Relaxed structures: BaSnZr2O6

Biaxial strain was applied to BaSnZr2O6 in the (001) plane. Positive strain is tensile. Indices refer to the conventional cell of the ordered crystal (Pmm2). The atoms and the rest of the lattice relaxed, so that the only stress is the imposed one.

BaSnZr2O6 (Pmm2), -1% biaxial strain in the (001) plane, relaxed in r2SCAN:
{"group": "Pmm2", "cell": {"a": 4.13, "b": 8.273, "c": 4.286}, "sites": [["Ba", "1b", 0, 0.5, 0.9389], ["O", "1c", 0.5, 0, 0.5461], ["O", "1d", 0.5, 0.5, 0.4745], ["O", "2g", 0, 0.2313, 0.5107], ["O", "2h", 0.5, 0.2691, 0.9763], ["Sn", "1a", 0, 0, 0.8146], ["Zr", "2h", 0.5, 0.2492, 0.4358]]}

BaSnZr2O6 (Pmm2), -1% biaxial strain in the (001) plane, relaxed in PBEsol:
{"group": "Pmm2", "cell": {"a": 4.106, "b": 8.224, "c": 4.257}, "sites": [["Ba", "1b", 0, 0.5, 0.9361], ["O", "1c", 0.5, 0, 0.5455], ["O", "1d", 0.5, 0.5, 0.4746], ["O", "2g", 0, 0.2337, 0.5106], ["O", "2h", 0.5, 0.2684, 0.973], ["Sn", "1a", 0, 0, 0.8238], ["Zr", "2h", 0.5, 0.2492, 0.4362]]}

BaSnZr2O6 (Pmm2), -0.5% biaxial strain in the (001) plane, relaxed in r2SCAN:
{"group": "Pmm2", "cell": {"a": 4.15, "b": 8.314, "c": 4.26}, "sites": [["Ba", "1b", 0, 0.5, 0.9419], ["O", "1c", 0.5, 0, 0.5437], ["O", "1d", 0.5, 0.5, 0.4742], ["O", "2g", 0, 0.2315, 0.509], ["O", "2h", 0.5, 0.2697, 0.9757], ["Sn", "1a", 0, 0, 0.8122], ["Zr", "2h", 0.5, 0.2495, 0.4391]]}

BaSnZr2O6 (Pmm2), -0.5% biaxial strain in the (001) plane, relaxed in PBEsol:
{"group": "Pmm2", "cell": {"a": 4.126, "b": 8.265, "c": 4.233}, "sites": [["Ba", "1b", 0, 0.5, 0.9393], ["O", "1c", 0.5, 0, 0.543], ["O", "1d", 0.5, 0.5, 0.4742], ["O", "2g", 0, 0.2339, 0.5088], ["O", "2h", 0.5, 0.2691, 0.9727], ["Sn", "1a", 0, 0, 0.8213], ["Zr", "2h", 0.5, 0.2495, 0.4395]]}

BaSnZr2O6 (Pmm2), +0.5% biaxial strain in the (001) plane, relaxed in r2SCAN:
{"group": "Pmm2", "cell": {"a": 4.192, "b": 8.398, "c": 4.217}, "sites": [["Ba", "1b", 0, 0.5, 0.9474], ["O", "1c", 0.5, 0, 0.5392], ["O", "1d", 0.5, 0.5, 0.4738], ["O", "2g", 0, 0.2319, 0.5061], ["O", "2h", 0.5, 0.2709, 0.9751], ["Sn", "1a", 0, 0, 0.8066], ["Zr", "2h", 0.5, 0.25, 0.4451]]}

BaSnZr2O6 (Pmm2), +0.5% biaxial strain in the (001) plane, relaxed in PBEsol:
{"group": "Pmm2", "cell": {"a": 4.168, "b": 8.348, "c": 4.192}, "sites": [["Ba", "1b", 0, 0.5, 0.9449], ["O", "1c", 0.5, 0, 0.5383], ["O", "1d", 0.5, 0.5, 0.4736], ["O", "2g", 0, 0.2342, 0.5055], ["O", "2h", 0.5, 0.2705, 0.9726], ["Sn", "1a", 0, 0, 0.8154], ["Zr", "2h", 0.5, 0.2501, 0.4456]]}

BaSnZr2O6 (Pmm2), +1% biaxial strain in the (001) plane, relaxed in r2SCAN:
{"group": "Pmm2", "cell": {"a": 4.213, "b": 8.44, "c": 4.198}, "sites": [["Ba", "1b", 0, 0.5, 0.9499], ["O", "1c", 0.5, 0, 0.5371], ["O", "1d", 0.5, 0.5, 0.4737], ["O", "2g", 0, 0.2321, 0.5048], ["O", "2h", 0.5, 0.2715, 0.975], ["Sn", "1a", 0, 0, 0.8036], ["Zr", "2h", 0.5, 0.2503, 0.4478]]}

BaSnZr2O6 (Pmm2), +1% biaxial strain in the (001) plane, relaxed in PBEsol:
{"group": "Pmm2", "cell": {"a": 4.189, "b": 8.39, "c": 4.175}, "sites": [["Ba", "1b", 0, 0.5, 0.9473], ["O", "1c", 0.5, 0, 0.5362], ["O", "1d", 0.5, 0.5, 0.4735], ["O", "2g", 0, 0.2344, 0.5042], ["O", "2h", 0.5, 0.2712, 0.9727], ["Sn", "1a", 0, 0, 0.8122], ["Zr", "2h", 0.5, 0.2504, 0.4483]]}

BaSnZr2O6 (Pmm2), +1% biaxial strain in the (001) plane, other dimensions held, relaxed in r2SCAN:
{"group": "Pmm2", "cell": {"a": 4.213, "b": 8.44, "c": 4.236}, "sites": [["Ba", "1b", 0, 0.5, 0.9472], ["O", "1c", 0.5, 0, 0.5372], ["O", "1d", 0.5, 0.5, 0.4754], ["O", "2g", 0, 0.2323, 0.506], ["O", "2h", 0.5, 0.2712, 0.9776], ["Sn", "1a", 0, 0, 0.8018], ["Zr", "2h", 0.5, 0.2504, 0.4454]]}

BaSnZr2O6 (Pmm2), +1% biaxial strain in the (001) plane, other dimensions held, relaxed in PBEsol:
{"group": "Pmm2", "cell": {"a": 4.189, "b": 8.39, "c": 4.212}, "sites": [["Ba", "1b", 0, 0.5, 0.9447], ["O", "1c", 0.5, 0, 0.5363], ["O", "1d", 0.5, 0.5, 0.4752], ["O", "2g", 0, 0.2347, 0.5055], ["O", "2h", 0.5, 0.2708, 0.9749], ["Sn", "1a", 0, 0, 0.8103], ["Zr", "2h", 0.5, 0.2506, 0.4461]]}
